Crystal record: Al3Sn (C2/m)

This crystal was derived from In3Sn (C2/m) by replacing In by Al.

We optimised the atoms and lattice with plane-wave PBEsol, keeping the symmetry. For comparison we relaxed it with the machine-learned potential PET-OMAD-S.

Computing times, on virtual CPUs of a shared Intel Xeon (Granite Rapids) server
Method | k-points | One run
PBEsol | 14×14×4 | 42 s on 1 CPU
PET-OMAD-S | n/a | under 1 s on 1 CPU
One run is the wall time to compute the 4-atom cell from scratch, at fixed geometry with those k-points, plus any analysis of its bands, orbitals and charges, which differs between methods.

A machine-learned potential finds that this structure, once disturbed, distorts and gains at least 63 meV per atom. The density of states is a broadened average over interpolated bands, and can be 20% or more from the value at the Fermi level itself. PBEsol: This metal's shear constants change too much with the k-mesh or smearing to give. The Fermi velocity is from interpolated bands, which at times puts it 10 to 20% too low.

The crystal is monoclinic (C2/m). Its primitive cell in POSCAR format:
Al3Sn
1.0
2.6003 -1.5617 -0.0238
2.6003 1.5617 -0.0238
-2.7562 0 9.534
Al Sn
3 1
Direct
0.4644 0.4644 0.7287
0 0 0.5
0.5356 0.5356 0.2713
0 0 0

At 0 K, PBEsol finds no imaginary vibration at the zone centre, though PET-OMAD-S finds it unstable, with imaginary vibration in a supercell of 64 atoms (down to 33i cm⁻¹). In PBEsol it is unstable against its elements.

Formation energy (eV/atom): PBEsol gives 0.124, PET-OMAD-S gives 0.126
Volume per atom (Å³): PBEsol gives 19.31, PET-OMAD-S gives 19.22
Bulk modulus (GPa): PBEsol gives 66, PET-OMAD-S gives 63
Density of states at E_F (states/eV per atom): PBEsol gives 0.44
Highest phonon at Γ (cm⁻¹): PBEsol gives 308, PET-OMAD-S gives 302
Mean Fermi velocity (10⁵ m/s): PBEsol gives 11.2

It has no band gap in PBEsol.